Relaxed structures: La2Ir3CuGa4

Biaxial strain was applied to La2Ir3CuGa4 in the (110) plane. Positive strain is tensile. The atoms and the rest of the lattice relaxed, so that the only stress is the imposed one.

La2Ir3CuGa4 (P-4m2), relaxed in HSE06:
{"group": "P-4m2", "cell": {"a": 4.247, "c": 10.468}, "sites": [["Cu", "1b", 0.5, 0.5, 0], ["Ga", "1c", 0.5, 0.5, 0.5], ["Ga", "1d", 0, 0, 0.5], ["Ga", "2g", 0, 0.5, 0.8761], ["Ir", "1a", 0, 0, 0], ["Ir", "2g", 0, 0.5, 0.6346], ["La", "2g", 0, 0.5, 0.2512]]}

La2Ir3CuGa4 (P-4m2), relaxed in HSEsol:
{"group": "P-4m2", "cell": {"a": 4.207, "c": 10.386}, "sites": [["Cu", "1b", 0.5, 0.5, 0], ["Ga", "1c", 0.5, 0.5, 0.5], ["Ga", "1d", 0, 0, 0.5], ["Ga", "2g", 0, 0.5, 0.8762], ["Ir", "1a", 0, 0, 0], ["Ir", "2g", 0, 0.5, 0.6348], ["La", "2g", 0, 0.5, 0.2509]]}

La2Ir3CuGa4 (P-4m2), -2% biaxial strain in the (110) plane, relaxed in r2SCAN:
{"group": "C222", "cell": {"a": 5.883, "b": 6.244, "c": 10.25}, "sites": [["Cu", "2b", 0, 0.5, 0], ["Ga", "2c", 0, 0.5, 0.5], ["Ga", "2d", 0, 0, 0.5], ["Ga", "4k", 0.25, 0.25, 0.1222], ["Ir", "2a", 0, 0, 0], ["Ir", "4k", 0.25, 0.25, 0.3673], ["La", "4k", 0.25, 0.25, 0.7515]]}

La2Ir3CuGa4 (P-4m2), -2% biaxial strain in the (110) plane, relaxed in PBEsol:
{"group": "C222", "cell": {"a": 5.816, "b": 6.163, "c": 10.26}, "sites": [["Cu", "2b", 0, 0.5, 0], ["Ga", "2c", 0, 0.5, 0.5], ["Ga", "2d", 0, 0, 0.5], ["Ga", "4k", 0.25, 0.25, 0.1235], ["Ir", "2a", 0, 0, 0], ["Ir", "4k", 0.25, 0.25, 0.366], ["La", "4k", 0.25, 0.25, 0.7508]]}

La2Ir3CuGa4 (P-4m2), -2% biaxial strain in the (110) plane, relaxed in HSE06:
{"group": "C222", "cell": {"a": 5.886, "b": 6.266, "c": 10.259}, "sites": [["Cu", "2b", 0, 0.5, 0], ["Ga", "2c", 0, 0.5, 0.5], ["Ga", "2d", 0, 0, 0.5], ["Ga", "4k", 0.25, 0.25, 0.1218], ["Ir", "2a", 0, 0, 0], ["Ir", "4k", 0.25, 0.25, 0.3668], ["La", "4k", 0.25, 0.25, 0.7505]]}

La2Ir3CuGa4 (P-4m2), -2% biaxial strain in the (110) plane, relaxed in HSEsol:
{"group": "C222", "cell": {"a": 5.832, "b": 6.208, "c": 10.174}, "sites": [["Cu", "2b", 0, 0.5, 0], ["Ga", "2c", 0, 0.5, 0.5], ["Ga", "2d", 0, 0, 0.5], ["Ga", "4k", 0.25, 0.25, 0.1217], ["Ir", "2a", 0, 0, 0], ["Ir", "4k", 0.25, 0.25, 0.3667], ["La", "4k", 0.25, 0.25, 0.7509]]}

La2Ir3CuGa4 (P-4m2), -1% biaxial strain in the (110) plane, relaxed in r2SCAN:
{"group": "C222", "cell": {"a": 5.943, "b": 6.113, "c": 10.354}, "sites": [["Cu", "2b", 0, 0.5, 0], ["Ga", "2c", 0, 0.5, 0.5], ["Ga", "2d", 0, 0, 0.5], ["Ga", "4k", 0.25, 0.25, 0.1233], ["Ir", "2a", 0, 0, 0], ["Ir", "4k", 0.25, 0.25, 0.3665], ["La", "4k", 0.25, 0.25, 0.7508]]}

La2Ir3CuGa4 (P-4m2), -1% biaxial strain in the (110) plane, relaxed in PBEsol:
{"group": "C222", "cell": {"a": 5.875, "b": 6.039, "c": 10.364}, "sites": [["Cu", "2b", 0, 0.5, 0], ["Ga", "2c", 0, 0.5, 0.5], ["Ga", "2d", 0, 0, 0.5], ["Ga", "4k", 0.25, 0.25, 0.1244], ["Ir", "2a", 0, 0, 0], ["Ir", "4k", 0.25, 0.25, 0.3651], ["La", "4k", 0.25, 0.25, 0.7502]]}

La2Ir3CuGa4 (P-4m2), -1% biaxial strain in the (110) plane, relaxed in HSE06:
{"group": "C222", "cell": {"a": 5.946, "b": 6.121, "c": 10.364}, "sites": [["Cu", "2b", 0, 0.5, 0], ["Ga", "2c", 0, 0.5, 0.5], ["Ga", "2d", 0, 0, 0.5], ["Ga", "4k", 0.25, 0.25, 0.1233], ["Ir", "2a", 0, 0, 0], ["Ir", "4k", 0.25, 0.25, 0.3661], ["La", "4k", 0.25, 0.25, 0.7496]]}

La2Ir3CuGa4 (P-4m2), -1% biaxial strain in the (110) plane, relaxed in HSEsol:
{"group": "C222", "cell": {"a": 5.891, "b": 6.065, "c": 10.277}, "sites": [["Cu", "2b", 0, 0.5, 0], ["Ga", "2c", 0, 0.5, 0.5], ["Ga", "2d", 0, 0, 0.5], ["Ga", "4k", 0.25, 0.25, 0.1231], ["Ir", "2a", 0, 0, 0], ["Ir", "4k", 0.25, 0.25, 0.3659], ["La", "4k", 0.25, 0.25, 0.7501]]}

La2Ir3CuGa4 (P-4m2), +1% biaxial strain in the (110) plane, relaxed in r2SCAN:
{"group": "C222", "cell": {"a": 5.906, "b": 6.063, "c": 10.564}, "sites": [["Cu", "2b", 0, 0.5, 0], ["Ga", "2c", 0, 0.5, 0.5], ["Ga", "2d", 0, 0, 0.5], ["Ga", "4k", 0.25, 0.25, 0.8761], ["Ir", "2a", 0, 0, 0], ["Ir", "4k", 0.25, 0.25, 0.6347], ["La", "4k", 0.25, 0.25, 0.2508]]}

La2Ir3CuGa4 (P-4m2), +1% biaxial strain in the (110) plane, relaxed in PBEsol:
{"group": "C222", "cell": {"a": 5.838, "b": 5.994, "c": 10.574}, "sites": [["Cu", "2b", 0, 0.5, 0], ["Ga", "2c", 0, 0.5, 0.5], ["Ga", "2d", 0, 0, 0.5], ["Ga", "4k", 0.25, 0.25, 0.875], ["Ir", "2a", 0, 0, 0], ["Ir", "4k", 0.25, 0.25, 0.6362], ["La", "4k", 0.25, 0.25, 0.2511]]}

La2Ir3CuGa4 (P-4m2), +1% biaxial strain in the (110) plane, relaxed in HSE06:
{"group": "C222", "cell": {"a": 5.912, "b": 6.066, "c": 10.573}, "sites": [["Cu", "2b", 0, 0.5, 0], ["Ga", "2c", 0, 0.5, 0.5], ["Ga", "2d", 0, 0, 0.5], ["Ga", "4k", 0.25, 0.25, 0.876], ["Ir", "2a", 0, 0, 0], ["Ir", "4k", 0.25, 0.25, 0.6351], ["La", "4k", 0.25, 0.25, 0.252]]}

La2Ir3CuGa4 (P-4m2), +1% biaxial strain in the (110) plane, relaxed in HSEsol:
{"group": "C222", "cell": {"a": 5.856, "b": 6.01, "c": 10.485}, "sites": [["Cu", "2b", 0, 0.5, 0], ["Ga", "2c", 0, 0.5, 0.5], ["Ga", "2d", 0, 0, 0.5], ["Ga", "4k", 0.25, 0.25, 0.876], ["Ir", "2a", 0, 0, 0], ["Ir", "4k", 0.25, 0.25, 0.6352], ["La", "4k", 0.25, 0.25, 0.2516]]}

La2Ir3CuGa4 (P-4m2), +2% biaxial strain in the (110) plane, relaxed in r2SCAN:
{"group": "C222", "cell": {"a": 5.815, "b": 6.123, "c": 10.668}, "sites": [["Cu", "2b", 0, 0.5, 0], ["Ga", "2c", 0, 0.5, 0.5], ["Ga", "2d", 0, 0, 0.5], ["Ga", "4k", 0.25, 0.25, 0.8759], ["Ir", "2a", 0, 0, 0], ["Ir", "4k", 0.25, 0.25, 0.635], ["La", "4k", 0.25, 0.25, 0.252]]}

La2Ir3CuGa4 (P-4m2), +2% biaxial strain in the (110) plane, relaxed in PBEsol:
{"group": "C222", "cell": {"a": 5.748, "b": 6.053, "c": 10.679}, "sites": [["Cu", "2b", 0, 0.5, 0], ["Ga", "2c", 0, 0.5, 0.5], ["Ga", "2d", 0, 0, 0.5], ["Ga", "4k", 0.25, 0.25, 0.8747], ["Ir", "2a", 0, 0, 0], ["Ir", "4k", 0.25, 0.25, 0.6365], ["La", "4k", 0.25, 0.25, 0.2523]]}

La2Ir3CuGa4 (P-4m2), +2% biaxial strain in the (110) plane, relaxed in HSE06:
{"group": "C222", "cell": {"a": 5.814, "b": 6.126, "c": 10.678}, "sites": [["Cu", "2b", 0, 0.5, 0], ["Ga", "2c", 0, 0.5, 0.5], ["Ga", "2d", 0, 0, 0.5], ["Ga", "4k", 0.25, 0.25, 0.8754], ["Ir", "2a", 0, 0, 0], ["Ir", "4k", 0.25, 0.25, 0.6353], ["La", "4k", 0.25, 0.25, 0.2536]]}

La2Ir3CuGa4 (P-4m2), +2% biaxial strain in the (110) plane, relaxed in HSEsol:
{"group": "C222", "cell": {"a": 5.757, "b": 6.07, "c": 10.589}, "sites": [["Cu", "2b", 0, 0.5, 0], ["Ga", "2c", 0, 0.5, 0.5], ["Ga", "2d", 0, 0, 0.5], ["Ga", "4k", 0.25, 0.25, 0.8754], ["Ir", "2a", 0, 0, 0], ["Ir", "4k", 0.25, 0.25, 0.6354], ["La", "4k", 0.25, 0.25, 0.2531]]}

La2Ir3CuGa4 (P-4m2), +2% biaxial strain in the (110) plane, other dimensions held, relaxed in r2SCAN:
{"group": "C222", "cell": {"a": 6.003, "b": 6.123, "c": 10.668}, "sites": [["Cu", "2b", 0, 0.5, 0], ["Ga", "2c", 0, 0.5, 0.5], ["Ga", "2d", 0, 0, 0.5], ["Ga", "4k", 0.25, 0.25, 0.8766], ["Ir", "2a", 0, 0, 0], ["Ir", "4k", 0.25, 0.25, 0.6337], ["La", "4k", 0.25, 0.25, 0.2513]]}

La2Ir3CuGa4 (P-4m2), +2% biaxial strain in the (110) plane, other dimensions held, relaxed in PBEsol:
{"group": "C222", "cell": {"a": 5.934, "b": 6.053, "c": 10.679}, "sites": [["Cu", "2b", 0, 0.5, 0], ["Ga", "2c", 0, 0.5, 0.5], ["Ga", "2d", 0, 0, 0.5], ["Ga", "4k", 0.25, 0.25, 0.8756], ["Ir", "2a", 0, 0, 0], ["Ir", "4k", 0.25, 0.25, 0.6353], ["La", "4k", 0.25, 0.25, 0.2516]]}

La2Ir3CuGa4 (P-4m2), +2% biaxial strain in the (110) plane, other dimensions held, relaxed in HSE06:
{"group": "C222", "cell": {"a": 6.006, "b": 6.126, "c": 10.678}, "sites": [["Cu", "2b", 0, 0.5, 0], ["Ga", "2c", 0, 0.5, 0.5], ["Ga", "2d", 0, 0, 0.5], ["Ga", "4k", 0.25, 0.25, 0.8764], ["Ir", "2a", 0, 0, 0], ["Ir", "4k", 0.25, 0.25, 0.6342], ["La", "4k", 0.25, 0.25, 0.2528]]}

La2Ir3CuGa4 (P-4m2), +2% biaxial strain in the (110) plane, other dimensions held, relaxed in HSEsol:
{"group": "C222", "cell": {"a": 5.951, "b": 6.07, "c": 10.589}, "sites": [["Cu", "2b", 0, 0.5, 0], ["Ga", "2c", 0, 0.5, 0.5], ["Ga", "2d", 0, 0, 0.5], ["Ga", "4k", 0.25, 0.25, 0.8765], ["Ir", "2a", 0, 0, 0], ["Ir", "4k", 0.25, 0.25, 0.6343], ["La", "4k", 0.25, 0.25, 0.2523]]}
